Relaxed structures: RuS2

In RuS2, every Ru atom was replaced by Ta, Ir or Pt. Each began in the structure of RuS2, and the atoms and the lattice relaxed within its symmetry.

TaS2 (Pnnm), relaxed in PBEsol (ABINIT):
{"group": "Pnnm", "cell": {"a": 5.589, "b": 6.184, "c": 3.299}, "sites": [["S", "4g", 0.2445, 0.3323, 0], ["Ta", "2a", 0, 0, 0]]}

IrS2 (Pnnm), relaxed in PBEsol (ABINIT):
{"group": "Pnnm", "cell": {"a": 4.784, "b": 5.627, "c": 3.627}, "sites": [["Ir", "2a", 0, 0, 0], ["S", "4g", 0.2314, 0.3665, 0]]}

PtS2 (Pnnm), relaxed in PBEsol (ABINIT):
{"group": "Pnnm", "cell": {"a": 5.254, "b": 5.466, "c": 3.684}, "sites": [["Pt", "2a", 0, 0, 0], ["S", "4g", 0.2408, 0.3755, 0]]}

TaS2 (Pnnm), held on the lattice of RuS2, relaxed in PBEsol (ABINIT):
{"group": "Pnnm", "cell": {"a": 4.511, "b": 5.605, "c": 3.562}, "sites": [["S", "4g", 0.2054, 0.3698, 0], ["Ta", "2a", 0, 0, 0]]}
